Relaxed structures: Ge2As2Te5

Biaxial strain was applied to Ge2As2Te5 in the (0001) plane. Positive strain is tensile. Indices refer to the conventional cell of the ordered crystal (P-3m1). The atoms and the rest of the lattice relaxed, so that the only stress is the imposed one.

Ge2As2Te5 (P-3m1), relaxed in rVV10:
{"group": "P-3m1", "cell": {"a": 4.224, "c": 16.917}, "sites": [["As", "2c", 0, 0, 0.1767], ["Ge", "2d", "1/3", "2/3", 0.6069], ["Te", "1b", 0, 0, 0.5], ["Te", "2d", "1/3", "2/3", 0.2889], ["Te", "2d", "1/3", "2/3", 0.9152]]}

Ge2As2Te5 (P-3m1), -1.2% biaxial strain in the (0001) plane, relaxed in rVV10:
{"group": "P-3m1", "cell": {"a": 4.174, "c": 17.131}, "sites": [["As", "2c", 0, 0, 0.1779], ["Ge", "2d", "1/3", "2/3", 0.6065], ["Te", "1b", 0, 0, 0.5], ["Te", "2d", "1/3", "2/3", 0.2898], ["Te", "2d", "1/3", "2/3", 0.9138]]}

Ge2As2Te5 (P-3m1), +1.2% biaxial strain in the (0001) plane, relaxed in rVV10:
{"group": "P-3m1", "cell": {"a": 4.275, "c": 16.708}, "sites": [["As", "2c", 0, 0, 0.1754], ["Ge", "2d", "1/3", "2/3", 0.6073], ["Te", "1b", 0, 0, 0.5], ["Te", "2d", "1/3", "2/3", 0.2881], ["Te", "2d", "1/3", "2/3", 0.9164]]}

Ge2As2Te5 (P-3m1), +2.4% biaxial strain in the (0001) plane, relaxed in rVV10:
{"group": "P-3m1", "cell": {"a": 4.326, "c": 16.503}, "sites": [["As", "2c", 0, 0, 0.1742], ["Ge", "2d", "1/3", "2/3", 0.6077], ["Te", "1b", 0, 0, 0.5], ["Te", "2d", "1/3", "2/3", 0.2873], ["Te", "2d", "1/3", "2/3", 0.9176]]}

Ge2As2Te5 (P-3m1), +2.4% biaxial strain in the (0001) plane, other dimensions held, relaxed in rVV10:
{"group": "P-3m1", "cell": {"a": 4.326, "c": 16.92}, "sites": [["As", "2c", 0, 0, 0.1777], ["Ge", "2d", "1/3", "2/3", 0.6066], ["Te", "1b", 0, 0, 0.5], ["Te", "2d", "1/3", "2/3", 0.2897], ["Te", "2d", "1/3", "2/3", 0.9124]]}
